Computed properties of BeCdSi2P4 (Ama2)

BeCdSi2P4 was built from BeZnSi2P4 (I-4) by rearranging the Si and Zn atoms into a pattern of space group Ama2, then replacing Zn by Cd.

r2SCAN: meta-GGA DFT (VASP), gave the structure
HSE06: hybrid DFT (VASP), at the r2SCAN geometry
PBEsol: plane-wave DFT (GPAW), relaxed for itself
PET-OMat-S: machine-learned potential, relaxed for itself

Computing times, on virtual CPUs of a shared AMD EPYC server
Method | k-points | One run
r2SCAN (VASP) | 5×5×4 | not given
PBEsol (GPAW) | 5×5×4 | 3.3 min on 2 CPUs
MVS (VASP) | 5×5×4 | not given
r2SCAN+rVV10 (VASP) | 5×5×4 | not given
HSE06 (VASP) | 6×6×4 | not given
PET-OMat-S | n/a | under 1 s on 1 CPU
One run is the wall time to compute the 16-atom cell from scratch, at fixed geometry with those k-points, plus any analysis of its bands, orbitals and charges, which differs between methods. HSE06 (VASP) takes its exact exchange from every second k-point along each axis.

The formation energy's elemental references include orthorhombic P. HSE06 tends to make a metal's bands too wide and its moments too large, so a GGA is often nearer to measurement. The density of states is a broadened average over interpolated bands, and can be 20% or more from the value at the Fermi level itself.

Property | r2SCAN | HSE06 | PBEsol | PET-OMat-S
Formation energy (eV/atom) | −0.204 | n/a | −0.158 | −0.164
Volume per atom (Å³) | 19.24 | n/a | 18.95 | 19.50
Bulk modulus (GPa) | n/a | n/a | n/a | 73
Density of states within 0.4 eV of E_F (states/eV per atom) | 0.11 | 0.06 | 0.16 | n/a

It has no band gap in r2SCAN. It has none in HSE06 either.

At 0 K, PET-OMat-S finds no imaginary vibration in a supercell of 64 atoms.

The crystal is orthorhombic (Ama2). Its primitive cell in fractional coordinates:
a, b, c = 6.616, 6.616, 7.464 Å; α, β, γ = 90°, 90°, 70.38°
Be 0.0094 0.9803 0
Be 0.4803 0.5094 0.5
Si 0.4792 0.5224 0
Si 0.0224 0.9792 0.5
Si 0.0097 0.5097 0.75
Si 0.0097 0.5097 0.25
Cd 0.499 0.999 0.25
Cd 0.499 0.999 0.75
P 0.8712 0.3758 0
P 0.3665 0.8439 0.5
P 0.3728 0.3941 0.7468
P 0.8941 0.8728 0.2468
P 0.8758 0.3712 0.5
P 0.3439 0.8665 0
P 0.8941 0.8728 0.7532
P 0.3728 0.3941 0.2532